Relaxed structures: La3Ni4Si4

Biaxial strain was applied to La3Ni4Si4 in the (001) plane. Positive strain is tensile. Indices refer to the conventional cell of the ordered crystal (Immm). The atoms and the rest of the lattice relaxed, so that the only stress is the imposed one.

La3Ni4Si4 (Immm), relaxed in PBEsol (VASP):
{"group": "Immm", "cell": {"a": 4.072, "b": 4.145, "c": 23.378}, "sites": [["La", "2a", 0, 0, 0], ["La", "4j", 0, 0.5, 0.35], ["Ni", "4i", 0, 0, 0.2483], ["Ni", "4j", 0, 0.5, 0.1003], ["Si", "4i", 0, 0, 0.4481], ["Si", "4j", 0, 0.5, 0.2014]]}

La3Ni4Si4 (Immm), -1% biaxial strain in the (001) plane, relaxed in PBEsol (VASP):
{"group": "Immm", "cell": {"a": 4.031, "b": 4.103, "c": 23.618}, "sites": [["La", "2a", 0, 0, 0], ["La", "4j", 0, 0.5, 0.3505], ["Ni", "4i", 0, 0, 0.2484], ["Ni", "4j", 0, 0.5, 0.1006], ["Si", "4i", 0, 0, 0.4484], ["Si", "4j", 0, 0.5, 0.2012]]}

La3Ni4Si4 (Immm), -0.5% biaxial strain in the (001) plane, relaxed in PBEsol (VASP):
{"group": "Immm", "cell": {"a": 4.051, "b": 4.124, "c": 23.496}, "sites": [["La", "2a", 0, 0, 0], ["La", "4j", 0, 0.5, 0.3502], ["Ni", "4i", 0, 0, 0.2483], ["Ni", "4j", 0, 0.5, 0.1004], ["Si", "4i", 0, 0, 0.4482], ["Si", "4j", 0, 0.5, 0.2013]]}

La3Ni4Si4 (Immm), +0.5% biaxial strain in the (001) plane, relaxed in PBEsol (VASP):
{"group": "Immm", "cell": {"a": 4.092, "b": 4.165, "c": 23.263}, "sites": [["La", "2a", 0, 0, 0], ["La", "4j", 0, 0.5, 0.3498], ["Ni", "4i", 0, 0, 0.2482], ["Ni", "4j", 0, 0.5, 0.1002], ["Si", "4i", 0, 0, 0.4479], ["Si", "4j", 0, 0.5, 0.2015]]}

La3Ni4Si4 (Immm), +1% biaxial strain in the (001) plane, relaxed in PBEsol (VASP):
{"group": "Immm", "cell": {"a": 4.113, "b": 4.186, "c": 23.154}, "sites": [["La", "2a", 0, 0, 0], ["La", "4j", 0, 0.5, 0.3496], ["Ni", "4i", 0, 0, 0.2482], ["Ni", "4j", 0, 0.5, 0.1001], ["Si", "4i", 0, 0, 0.4477], ["Si", "4j", 0, 0.5, 0.2016]]}

La3Ni4Si4 (Immm), +1% biaxial strain in the (001) plane, other dimensions held, relaxed in PBEsol (VASP):
{"group": "Immm", "cell": {"a": 4.113, "b": 4.186, "c": 23.377}, "sites": [["La", "2a", 0, 0, 0], ["La", "4j", 0, 0.5, 0.3496], ["Ni", "4i", 0, 0, 0.2482], ["Ni", "4j", 0, 0.5, 0.1003], ["Si", "4i", 0, 0, 0.4478], ["Si", "4j", 0, 0.5, 0.2017]]}
